Relaxed structures: AgTlSe

Films of AgTlSe with (010) faces were cut to different thicknesses. Each has the bulk's composition, and bare surfaces. The in-plane lattice was held at the bulk's, and all atoms relaxed.

The (010) surface of AgTlSe (Pnma), 4.6 Å film, relaxed in r2SCAN:
12
Lattice="7.5591 0 0 0 8.4233 0 0 0 15.3048" pbc="T T F"
Tl 0.166 0.625 5.834
Tl 3.614 4.837 5.834
Se 5.989 3.023 6.454
Se 5.35 7.235 6.454
Ag 4.434 1.235 7.447
Ag 6.905 5.447 7.447
Ag 0.654 2.977 7.858
Ag 3.125 7.188 7.858
Se 2.209 1.189 8.851
Se 1.57 5.4 8.851
Tl 3.945 3.587 9.471
Tl 7.394 7.798 9.471

The (010) surface of AgTlSe (Pnma), 4.6 Å film, relaxed in PBEsol:
12
Lattice="7.4383 0 0 0 8.1829 0 0 0 15.3048" pbc="T T F"
Tl 0.231 0.369 5.98
Tl 3.488 4.46 5.98
Se 6.074 2.815 6.37
Se 5.083 6.906 6.37
Ag 4.544 1.133 7.517
Ag 6.614 5.224 7.517
Ag 0.824 2.959 7.787
Ag 2.895 7.05 7.787
Se 2.355 1.277 8.935
Se 1.364 5.368 8.935
Tl 3.95 3.723 9.325
Tl 7.207 7.814 9.325

The (010) surface of AgTlSe (Pnma), 6.9 Å film, relaxed in r2SCAN:
18
Lattice="7.5591 0 0 0 8.4233 0 0 0 17.6097" pbc="T T F"
Se 6.489 3.13 6.327
Se 4.849 7.341 6.327
Tl 1.838 3.663 6.39
Tl 1.941 7.874 6.39
Ag 4.76 1.415 7.25
Ag 6.579 5.627 7.25
Se 2.484 1.593 8.805
Ag 7.204 2.963 8.805
Tl 4.313 4.178 8.805
Se 1.295 5.804 8.805
Ag 4.134 7.174 8.805
Tl 7.026 8.39 8.805
Ag 4.76 1.415 10.36
Ag 6.579 5.627 10.36
Tl 1.838 3.663 11.22
Tl 1.941 7.874 11.22
Se 6.489 3.13 11.283
Se 4.849 7.341 11.283

The (010) surface of AgTlSe (Pnma), 6.9 Å film, relaxed in PBEsol:
18
Lattice="7.4383 0 0 0 8.1829 0 0 0 17.6097" pbc="T T F"
Se 6.406 3.043 6.345
Se 4.751 7.134 6.345
Tl 1.877 3.541 6.426
Tl 1.842 7.633 6.426
Ag 4.658 1.403 7.271
Ag 6.499 5.495 7.271
Se 2.405 1.504 8.805
Ag 7.185 2.894 8.805
Tl 4.301 4.059 8.805
Se 1.314 5.596 8.805
Ag 3.972 6.985 8.805
Tl 6.857 8.151 8.805
Ag 4.658 1.403 10.339
Ag 6.499 5.495 10.339
Tl 1.877 3.541 11.184
Tl 1.842 7.633 11.184
Se 6.406 3.043 11.264
Se 4.751 7.134 11.264

The (010) surface of AgTlSe (Pnma), 9.2 Å film, relaxed in r2SCAN:
24
Lattice="7.5591 0 0 0 8.4233 0 0 0 19.9145" pbc="T T F"
Ag 5.555 0.892 6.232
Ag 5.784 5.103 6.232
Se 7.009 2.917 6.307
Se 4.33 7.129 6.307
Tl 2.367 3.991 6.581
Tl 1.413 8.202 6.581
Se 2.862 1.621 8.712
Se 0.918 5.833 8.712
Ag 0.379 2.7 8.826
Ag 3.401 6.912 8.826
Tl 5.142 4.065 8.975
Tl 6.196 8.276 8.975
Tl 1.363 0.147 10.939
Tl 2.417 4.359 10.939
Ag 4.158 1.512 11.089
Ag 7.181 5.723 11.089
Se 6.642 2.591 11.203
Se 4.697 6.802 11.203
Tl 6.146 0.221 13.334
Tl 5.192 4.433 13.334
Se 3.229 1.294 13.607
Se 0.55 5.506 13.607
Ag 1.775 3.32 13.682
Ag 2.005 7.532 13.682

The (010) surface of AgTlSe (Pnma), 9.2 Å film, relaxed in PBEsol:
24
Lattice="7.4383 0 0 0 8.1829 0 0 0 19.9145" pbc="T T F"
Ag 5.472 0.851 6.288
Se 6.963 2.82 6.33
Ag 5.686 4.943 6.288
Se 4.194 6.911 6.33
Tl 2.443 3.888 6.64
Tl 1.277 7.979 6.64
Se 2.883 1.555 8.726
Se 0.836 5.647 8.726
Ag 0.429 2.639 8.819
Ag 3.29 6.731 8.819
Tl 5.083 4.011 9.018
Tl 6.075 8.103 9.018
Tl 1.364 0.08 10.897
Tl 2.356 4.172 10.897
Ag 4.148 1.452 11.095
Ag 7.009 5.544 11.095
Se 6.602 2.536 11.189
Se 4.555 6.627 11.189
Tl 6.162 0.204 13.274
Tl 4.996 4.295 13.274
Se 3.244 1.272 13.585
Ag 1.752 3.24 13.627
Se 0.475 5.363 13.585
Ag 1.967 7.332 13.627

The (010) surface of AgTlSe (Pnma), 11.5 Å film, relaxed in r2SCAN:
30
Lattice="7.5591 0 0 0 8.4233 0 0 0 22.2193" pbc="T T F"
Ag 5.525 0.968 6.207
Ag 5.813 5.18 6.207
Se 7.002 2.976 6.276
Se 4.337 7.188 6.276
Tl 2.358 4.103 6.563
Tl 1.421 8.314 6.563
Se 2.914 1.672 8.715
Se 0.866 5.884 8.715
Ag 0.477 2.807 8.751
Ag 3.302 7.019 8.751
Tl 5.098 4.169 8.932
Tl 6.241 8.381 8.932
Tl 1.45 0.117 11.11
Ag 4.227 1.603 11.11
Se 6.72 2.672 11.11
Tl 2.329 4.328 11.11
Ag 7.112 5.815 11.11
Se 4.618 6.883 11.11
Tl 5.098 4.169 13.287
Tl 6.241 8.381 13.287
Se 2.914 1.672 13.504
Ag 0.477 2.807 13.468
Se 0.866 5.884 13.504
Ag 3.302 7.019 13.468
Tl 2.358 4.103 15.656
Tl 1.421 8.314 15.656
Se 7.002 2.976 15.943
Se 4.337 7.188 15.943
Ag 5.525 0.968 16.012
Ag 5.813 5.18 16.012

The (010) surface of AgTlSe (Pnma), 11.5 Å film, relaxed in PBEsol:
30
Lattice="7.4383 0 0 0 8.1829 0 0 0 22.2193" pbc="T T F"
Ag 5.445 0.927 6.281
Se 6.956 2.878 6.318
Ag 5.713 5.019 6.281
Se 4.201 6.97 6.318
Tl 2.445 3.979 6.629
Tl 1.274 8.07 6.629
Se 2.913 1.601 8.739
Se 0.806 5.693 8.739
Ag 0.517 2.753 8.769
Ag 3.202 6.844 8.769
Tl 6.125 0.018 8.996
Tl 5.032 4.109 8.996
Tl 1.43 0.054 11.11
Ag 4.187 1.564 11.11
Se 6.664 2.591 11.11
Tl 2.289 4.145 11.11
Ag 6.971 5.656 11.11
Se 4.494 6.682 11.11
Tl 6.125 0.018 13.223
Tl 5.032 4.109 13.223
Ag 0.517 2.753 13.45
Ag 3.202 6.844 13.45
Se 2.913 1.601 13.48
Se 0.806 5.693 13.48
Tl 2.445 3.979 15.59
Tl 1.274 8.07 15.59
Ag 5.445 0.927 15.938
Se 6.956 2.878 15.901
Ag 5.713 5.019 15.938
Se 4.201 6.97 15.901
